Computed properties of CdZn3S2Se2 (Cm)

The starting structure is that of ZnS (F-43m), with 1/4 of the Zn replaced by Cd and 1/2 of the S replaced by Se in one ordered arrangement.

Method
The geometry is from HSE06 (our DFT code, 420 eV cutoff) under symmetry constraints. Values from r2SCAN (our DFT code) and the machine-learned potential PET-OMat-S follow a separate relaxation.

Computing times, on virtual CPUs of a shared AMD EPYC server
Method | k-points | One run
HSE06 (our DFT code) | 7×7×4 | 1.8 min on 6 CPUs
HSE06 (VASP) | 4×4×3 | not given
r2SCAN (our DFT code) | 7×7×4 | 2.1 min on 1 CPU
r2SCAN+D4 (our DFT code) | 7×7×4 | 76 s on 1 CPU
PET-OMat-S | n/a | under 1 s on 1 CPU
One run is the wall time to compute the 8-atom cell from scratch, at fixed geometry with those k-points, plus any analysis of its bands, orbitals and charges, which differs between methods. Semilocal runs correct the energies, forces and stresses of HSE06 (VASP) for a coarse k-mesh, and a single run's time leaves them out.

The formation energy's elemental references include the S8 molecule.

Properties
Band gap (eV): HSE06 gives 2.35, r2SCAN gives 1.83
Formation energy (eV/atom): HSE06 gives −0.869, r2SCAN gives −0.872, PET-OMat-S gives −0.715
Volume per atom (Å³): HSE06 gives 22.86, r2SCAN gives 22.51, PET-OMat-S gives 23.31
Bulk modulus (GPa): PET-OMat-S gives 57

In HSE06 the gap is direct; the valence edge is mainly Se p and S p; the conduction edge is mainly Zn s, S s and Se s. SOGGA typically makes a semiconductor's gap 1.2 eV too narrow. SOGGA in the program VASP disagrees on the band gap, giving 1.15 eV. Local-orbital LDA in the program SIESTA disagrees on the band gap, giving 1.21 eV.

Stability
At 0 K, PBEsol in our DFT code finds no imaginary vibration at the zone centre.

Structure
data_CdZn3S2Se2
_symmetry_space_group_name_H-M 'Cm'
_symmetry_Int_Tables_number 8
_cell_length_a 13.329
_cell_length_b 4.007
_cell_length_c 6.948
_cell_angle_alpha 90
_cell_angle_beta 99.73
_cell_angle_gamma 90
loop_
_atom_site_label
_atom_site_fract_x
_atom_site_fract_y
_atom_site_fract_z
S1 0.1811 0 0.0486
S2 0.9481 0 0.3139
Zn1 0.0021 0 0.0043
Zn2 0.4976 0 0.4942
Zn3 0.2466 0 0.7588
Se1 0.6845 0 0.5734
Se2 0.435 0 0.8136
Cd1 0.7549 0 0.2432